Relaxed structures: CuBiSe2

Biaxial strain was applied to CuBiSe2 in the (010) plane. Positive strain is tensile. Indices refer to the conventional cell of the ordered crystal (Pmmn). The atoms and the rest of the lattice relaxed, so that the only stress is the imposed one.

CuBiSe2 (Pmmn), +0.8% biaxial strain in the (010) plane, relaxed in PBE+D3(BJ) (Quantum ESPRESSO) (doubtful):
{"group": "Pmmn", "origin": 2, "cell": {"a": 3.976, "b": 4.1, "c": 11.344}, "sites": [["Bi", "2a", 0.25, 0.25, 0.3297], ["Cu", "2a", 0.25, 0.25, 0.9849], ["Se", "2a", 0.25, 0.25, 0.5994], ["Se", "2b", 0.25, 0.75, 0.8737]]}

CuBiSe2 (Pmmn), +1.6% biaxial strain in the (010) plane, relaxed in PBE+D3(BJ) (Quantum ESPRESSO) (doubtful):
{"group": "Pmmn", "origin": 2, "cell": {"a": 4.008, "b": 4.069, "c": 11.434}, "sites": [["Bi", "2a", 0.25, 0.25, 0.3293], ["Cu", "2a", 0.25, 0.25, 0.9865], ["Se", "2a", 0.25, 0.25, 0.5984], ["Se", "2b", 0.25, 0.75, 0.8738]]}

CuBiSe2 (Pmmn), +2.4% biaxial strain in the (010) plane, relaxed in PBE+D3(BJ) (Quantum ESPRESSO) (doubtful):
{"group": "Pmmn", "origin": 2, "cell": {"a": 4.035, "b": 4.039, "c": 11.524}, "sites": [["Bi", "2a", 0.25, 0.25, 0.671], ["Cu", "2a", 0.25, 0.25, 0.0119], ["Se", "2a", 0.25, 0.25, 0.4024], ["Se", "2b", 0.25, 0.75, 0.8738]]}

CuBiSe2 (Pmmn), +2.4% biaxial strain in the (010) plane, other dimensions held, relaxed in PBE+D3(BJ) (Quantum ESPRESSO) (doubtful):
{"group": "Pmmn", "origin": 2, "cell": {"a": 4.039, "b": 4.147, "c": 11.524}, "sites": [["Bi", "2a", 0.25, 0.25, 0.3309], ["Cu", "2a", 0.25, 0.25, 0.985], ["Se", "2a", 0.25, 0.25, 0.5995], ["Se", "2b", 0.25, 0.75, 0.8754]]}
